Relaxed structures: HfSSe

Sheets with different numbers of (100) layers were taken from layered HfSSe, stacked as in the bulk. Indices refer to the conventional cell of the ordered crystal (P21/m). On the hexagonal axes of the simpler crystal in which S and Se aren't told apart, (100) is of the type {0001}. Each sheet stands free in vacuum, and its atoms and in-plane lattice relaxed.

A sheet of HfSSe (P21/m), 1 layer, relaxed in PBE+D3(BJ) (GPAW):
6
Lattice="6.3489 0 0 0 3.676 0 0 0 16.1951" pbc="T T F"
Se 3.696 0.919 6.48
S 0.541 2.757 6.67
Hf 1.562 0.919 8.088
Hf 4.787 2.757 8.107
S 5.808 0.919 9.526
Se 2.653 2.757 9.715

A sheet of HfSSe (P21/m), 2 layers, relaxed in PBE+D3(BJ) (GPAW):
12
Lattice="6.3389 0 0 0 3.6697 0 0 0 22.166" pbc="T T F"
Se 3.695 0.917 6.464
S 0.534 2.752 6.643
Hf 1.557 0.917 8.062
Hf 4.782 2.752 8.097
S 5.804 0.917 9.519
Se 2.642 2.752 9.684
Se 3.773 0.917 12.482
S 0.61 2.752 12.647
Hf 1.633 0.917 14.069
Hf 4.857 2.752 14.104
S 5.881 0.917 15.523
Se 2.719 2.752 15.702
